Relaxed structures: RbNiCl3

In RbNiCl3, every Cl atom was replaced by F, Br or I. Each began in the structure of RbNiCl3, and the atoms and the lattice relaxed within its symmetry.

RbNiF3 (P63/mmc), spin-polarized, relaxed in PBE (VASP):
{"group": "P6_3/mmc", "cell": {"a": 6.064, "c": 5.258}, "sites": [["F", "6h", 0.1478, 0.2956, 0.25], ["Ni", "2a", 0, 0, 0], ["Rb", "2d", "1/3", "2/3", 0.75]]}

RbNiBr3 (P63/mmc), spin-polarized, relaxed in PBE (VASP):
{"group": "P6_3/mmc", "cell": {"a": 7.489, "c": 6.31}, "sites": [["Br", "6h", 0.1559, 0.3117, 0.25], ["Ni", "2a", 0, 0, 0], ["Rb", "2d", "1/3", "2/3", 0.75]]}

RbNiI3 (P63/mmc), spin-polarized, relaxed in PBE (VASP):
{"group": "P6_3/mmc", "cell": {"a": 8.055, "c": 6.804}, "sites": [["I", "6h", 0.1561, 0.3123, 0.25], ["Ni", "2a", 0, 0, 0], ["Rb", "2d", "1/3", "2/3", 0.75]]}

RbNiI3 (P63/mmc), spin-polarized, relaxed in r2SCAN (VASP):
{"group": "P6_3/mmc", "cell": {"a": 7.985, "c": 6.75}, "sites": [["I", "6h", 0.1586, 0.3171, 0.25], ["Ni", "2a", 0, 0, 0], ["Rb", "2d", "1/3", "2/3", 0.75]]}

RbNiBr3 (P63/mmc), held on the lattice of RbNiCl3, spin-polarized, relaxed in PBE (VASP):
{"group": "P6_3/mmc", "cell": {"a": 7.106, "c": 5.97}, "sites": [["Br", "6h", 0.1649, 0.3298, 0.25], ["Ni", "2a", 0, 0, 0], ["Rb", "2d", "1/3", "2/3", 0.75]]}
